Relaxed structures: TiPdGe

Hydrostatic pressure was applied to TiPdGe. The atoms and the lattice relaxed at each pressure.

TiPdGe (F-43m), at 5 GPa, relaxed in PBEsol (Quantum ESPRESSO):
{"group": "F-43m", "cell": {"a": 5.824}, "sites": [["Ge", "4a", 0, 0, 0], ["Pd", "4d", 0.25, 0.25, 0.75], ["Ti", "4b", 0, 0, 0.5]]}

TiPdGe (F-43m), at 5 GPa, relaxed in LDA (GPAW):
{"group": "F-43m", "cell": {"a": 5.776}, "sites": [["Ge", "4a", 0, 0, 0], ["Pd", "4d", 0.25, 0.25, 0.75], ["Ti", "4b", 0, 0, 0.5]]}

TiPdGe (F-43m), at 10 GPa, relaxed in PBEsol (Quantum ESPRESSO):
{"group": "F-43m", "cell": {"a": 5.771}, "sites": [["Ge", "4a", 0, 0, 0], ["Pd", "4d", 0.25, 0.25, 0.75], ["Ti", "4b", 0, 0, 0.5]]}

TiPdGe (F-43m), at 10 GPa, relaxed in LDA (GPAW):
{"group": "F-43m", "cell": {"a": 5.727}, "sites": [["Ge", "4a", 0, 0, 0], ["Pd", "4d", 0.25, 0.25, 0.75], ["Ti", "4b", 0, 0, 0.5]]}

TiPdGe (F-43m), at 20 GPa, relaxed in PBEsol (Quantum ESPRESSO):
{"group": "F-43m", "cell": {"a": 5.682}, "sites": [["Ge", "4a", 0, 0, 0], ["Pd", "4d", 0.25, 0.25, 0.75], ["Ti", "4b", 0, 0, 0.5]]}

TiPdGe (F-43m), at 20 GPa, relaxed in LDA (GPAW):
{"group": "F-43m", "cell": {"a": 5.644}, "sites": [["Ge", "4a", 0, 0, 0], ["Pd", "4d", 0.25, 0.25, 0.75], ["Ti", "4b", 0, 0, 0.5]]}
